Tetragonal Li4SrB2O6 from first principles

This crystal was modelled from Li4CaB2O6 (Pnnm) by replacing Ca by Sr.

How was it computed?
PBE: plane-wave DFT (VASP), gave the structure
HSE06@PBE: hybrid DFT (GPAW), at the PBE geometry
MACE-MPA-0+D3(BJ): machine-learned potential, relaxed for itself
r2SCAN: meta-GGA DFT (VASP), at the PBE geometry

Computing times, on virtual CPUs of a shared server
Method | k-points | One run
PBE (VASP) | 3×2×6 | not given
r2SCAN (VASP) | 3×2×6 | not given
HSE06@PBE (GPAW) | 2×1×3 | 3.1 min on 4 CPUs
MACE-MPA-0+D3(BJ) | n/a | under 1 s on 1 CPU
One run is the wall time to compute the 26-atom cell from scratch, at fixed geometry with those k-points, plus any analysis of its bands, orbitals and charges, which differs between methods.

Where are the atoms?
The crystal is tetragonal, P42/mnm (No. 136), with a = 8.905 Å, c = 3.598 Å. Its sites are Li 8i (0.189, 0.507, 0); B 4f (0.255, 0.255, 0); O 8i (0.105, 0.298, 0), 4f (0.366, 0.366, 0); Sr 2a (0, 0, 0). Sr has 8 O at 2.47 to 2.81 Å; Li has 1 B at 2.32 and 4 O at 2.00 to 2.01 Å.

What is known of its stability?
At 0 K, MACE-MPA-0+D3(BJ) finds it unstable against strain.

What does the calculation predict?
Band gap (eV): PBE gives 4.19, HSE06@PBE gives 5.83, r2SCAN gives 4.75
Formation energy (eV/atom): PBE gives −2.454, MACE-MPA-0+D3(BJ) gives −2.626
Volume per atom (Å³): PBE gives 10.97, MACE-MPA-0+D3(BJ) gives 10.72
Harmonic-mean electron mass (m_e): PBE gives 0.590
Harmonic-mean hole mass (m_e): PBE gives 2.20

In PBE the gap is direct; the valence edge is mainly O p.